Relaxed structures: Cd4SnSe5

In Cd4SnSe5, every Cd atom was replaced by Zn or Hg. Each began in the structure of Cd4SnSe5, and the atoms and the lattice relaxed within its symmetry.

Cd4SnSe5 (I4/mmm), relaxed in r2SCAN (our DFT code):
{"group": "I4/mmm", "cell": {"a": 4.066, "c": 28.738}, "sites": [["Cd", "4e", 0, 0, 0.2012], ["Cd", "4e", 0, 0, 0.3969], ["Se", "2b", 0, 0, 0.5], ["Se", "4e", 0, 0, 0.1022], ["Se", "4e", 0, 0, 0.2992], ["Sn", "2a", 0, 0, 0]]}

Cd4SnSe5 (I4/mmm), relaxed in LDA (VASP):
{"group": "I4/mmm", "cell": {"a": 3.987, "c": 28.212}, "sites": [["Cd", "4e", 0, 0, 0.2012], ["Cd", "4e", 0, 0, 0.3972], ["Se", "2b", 0, 0, 0.5], ["Se", "4e", 0, 0, 0.1018], ["Se", "4e", 0, 0, 0.2995], ["Sn", "2a", 0, 0, 0]]}

Cd4SnSe5 (I4/mmm), relaxed in mBEEF (VASP):
{"group": "I4/mmm", "cell": {"a": 4.082, "c": 28.863}, "sites": [["Cd", "4e", 0, 0, 0.2013], ["Cd", "4e", 0, 0, 0.3974], ["Se", "2b", 0, 0, 0.5], ["Se", "4e", 0, 0, 0.1019], ["Se", "4e", 0, 0, 0.2995], ["Sn", "2a", 0, 0, 0]]}

Zn4SnSe5 (I4/mmm), unstable to distortion according to a learned potential, relaxed in r2SCAN (our DFT code):
{"group": "I4/mmm", "cell": {"a": 3.872, "c": 27.349}, "sites": [["Se", "2b", 0, 0, 0.5], ["Se", "4e", 0, 0, 0.1051], ["Se", "4e", 0, 0, 0.2978], ["Sn", "2a", 0, 0, 0], ["Zn", "4e", 0, 0, 0.2023], ["Zn", "4e", 0, 0, 0.3909]]}

Zn4SnSe5 (I4/mmm), unstable to distortion according to a learned potential, relaxed in PBEsol (our DFT code):
{"group": "I4/mmm", "cell": {"a": 3.84, "c": 27.071}, "sites": [["Se", "2b", 0, 0, 0.5], ["Se", "4e", 0, 0, 0.1049], ["Se", "4e", 0, 0, 0.2981], ["Sn", "2a", 0, 0, 0], ["Zn", "4e", 0, 0, 0.2024], ["Zn", "4e", 0, 0, 0.392]]}

Zn4SnSe5 (I4/mmm), unstable to distortion according to a learned potential, relaxed in r2SCAN+SOC (our DFT code):
{"group": "I4/mmm", "cell": {"a": 3.872, "c": 27.361}, "sites": [["Se", "2b", 0, 0, 0.5], ["Se", "4e", 0, 0, 0.1051], ["Se", "4e", 0, 0, 0.2978], ["Sn", "2a", 0, 0, 0], ["Zn", "4e", 0, 0, 0.2023], ["Zn", "4e", 0, 0, 0.3908]]}

Zn4SnSe5 (I4/mmm), unstable to distortion according to a learned potential, relaxed in HSE06 (our DFT code):
{"group": "I4/mmm", "cell": {"a": 3.887, "c": 27.324}, "sites": [["Se", "2b", 0, 0, 0.5], ["Se", "4e", 0, 0, 0.1053], ["Se", "4e", 0, 0, 0.2979], ["Sn", "2a", 0, 0, 0], ["Zn", "4e", 0, 0, 0.2021], ["Zn", "4e", 0, 0, 0.3917]]}

Hg4SnSe5 (I4/mmm), unstable to distortion according to a learned potential, relaxed in r2SCAN (our DFT code):
{"group": "I4/mmm", "cell": {"a": 4.073, "c": 29.193}, "sites": [["Hg", "4e", 0, 0, 0.2011], ["Hg", "4e", 0, 0, 0.396], ["Se", "2b", 0, 0, 0.5], ["Se", "4e", 0, 0, 0.0982], ["Se", "4e", 0, 0, 0.3003], ["Sn", "2a", 0, 0, 0]]}

Hg4SnSe5 (I4/mmm), unstable to distortion according to a learned potential, relaxed in PBEsol (our DFT code):
{"group": "I4/mmm", "cell": {"a": 4.032, "c": 28.718}, "sites": [["Hg", "4e", 0, 0, 0.201], ["Hg", "4e", 0, 0, 0.3971], ["Se", "2b", 0, 0, 0.5], ["Se", "4e", 0, 0, 0.0992], ["Se", "4e", 0, 0, 0.3], ["Sn", "2a", 0, 0, 0]]}

Hg4SnSe5 (I4/mmm), unstable to distortion according to a learned potential, relaxed in LDA (VASP):
{"group": "I4/mmm", "cell": {"a": 4.004, "c": 28.505}, "sites": [["Hg", "4e", 0, 0, 0.2009], ["Hg", "4e", 0, 0, 0.3974], ["Se", "2b", 0, 0, 0.5], ["Se", "4e", 0, 0, 0.0993], ["Se", "4e", 0, 0, 0.3], ["Sn", "2a", 0, 0, 0]]}

Hg4SnSe5 (I4/mmm), unstable to distortion according to a learned potential, relaxed in mBEEF (VASP):
{"group": "I4/mmm", "cell": {"a": 4.058, "c": 29.502}, "sites": [["Hg", "4e", 0, 0, 0.2015], ["Hg", "4e", 0, 0, 0.3952], ["Se", "2b", 0, 0, 0.5], ["Se", "4e", 0, 0, 0.0972], ["Se", "4e", 0, 0, 0.3006], ["Sn", "2a", 0, 0, 0]]}

Hg4SnSe5 (I4/mmm), unstable to distortion according to a learned potential, relaxed in r2SCAN+SOC (our DFT code):
{"group": "I4/mmm", "cell": {"a": 4.066, "c": 29.103}, "sites": [["Hg", "4e", 0, 0, 0.2011], ["Hg", "4e", 0, 0, 0.396], ["Se", "2b", 0, 0, 0.5], ["Se", "4e", 0, 0, 0.0985], ["Se", "4e", 0, 0, 0.3002], ["Sn", "2a", 0, 0, 0]]}

Hg4SnSe5 (I4/mmm), unstable to distortion according to a learned potential, relaxed in HSE06 (our DFT code):
{"group": "I4/mmm", "cell": {"a": 4.062, "c": 29.183}, "sites": [["Hg", "4e", 0, 0, 0.201], ["Hg", "4e", 0, 0, 0.3957], ["Se", "2b", 0, 0, 0.5], ["Se", "4e", 0, 0, 0.0985], ["Se", "4e", 0, 0, 0.3001], ["Sn", "2a", 0, 0, 0]]}

Zn4SnSe5 (I4/mmm), held on the lattice of Cd4SnSe5, relaxed in r2SCAN (our DFT code):
{"group": "I4/mmm", "cell": {"a": 4.066, "c": 28.746}, "sites": [["Se", "2b", 0, 0, 0.5], ["Se", "4e", 0, 0, 0.1098], ["Se", "4e", 0, 0, 0.295], ["Sn", "2a", 0, 0, 0], ["Zn", "4e", 0, 0, 0.2016], ["Zn", "4e", 0, 0, 0.3831]]}

Zn4SnSe5 (I4/mmm), held on the lattice of Cd4SnSe5, relaxed in PBEsol (our DFT code):
{"group": "I4/mmm", "cell": {"a": 4.023, "c": 28.442}, "sites": [["Se", "2b", 0, 0, 0.5], ["Se", "4e", 0, 0, 0.1076], ["Se", "4e", 0, 0, 0.2959], ["Sn", "2a", 0, 0, 0], ["Zn", "4e", 0, 0, 0.2017], ["Zn", "4e", 0, 0, 0.3856]]}

Zn4SnSe5 (I4/mmm), held on the lattice of Cd4SnSe5, relaxed in r2SCAN+SOC (our DFT code):
{"group": "I4/mmm", "cell": {"a": 4.065, "c": 28.735}, "sites": [["Se", "2b", 0, 0, 0.5], ["Se", "4e", 0, 0, 0.1097], ["Se", "4e", 0, 0, 0.295], ["Sn", "2a", 0, 0, 0], ["Zn", "4e", 0, 0, 0.2016], ["Zn", "4e", 0, 0, 0.3832]]}

Zn4SnSe5 (I4/mmm), held on the lattice of Cd4SnSe5, relaxed in HSE06 (our DFT code):
{"group": "I4/mmm", "cell": {"a": 4.069, "c": 28.71}, "sites": [["Se", "2b", 0, 0, 0.5], ["Se", "4e", 0, 0, 0.1098], ["Se", "4e", 0, 0, 0.2952], ["Sn", "2a", 0, 0, 0], ["Zn", "4e", 0, 0, 0.2013], ["Zn", "4e", 0, 0, 0.3841]]}
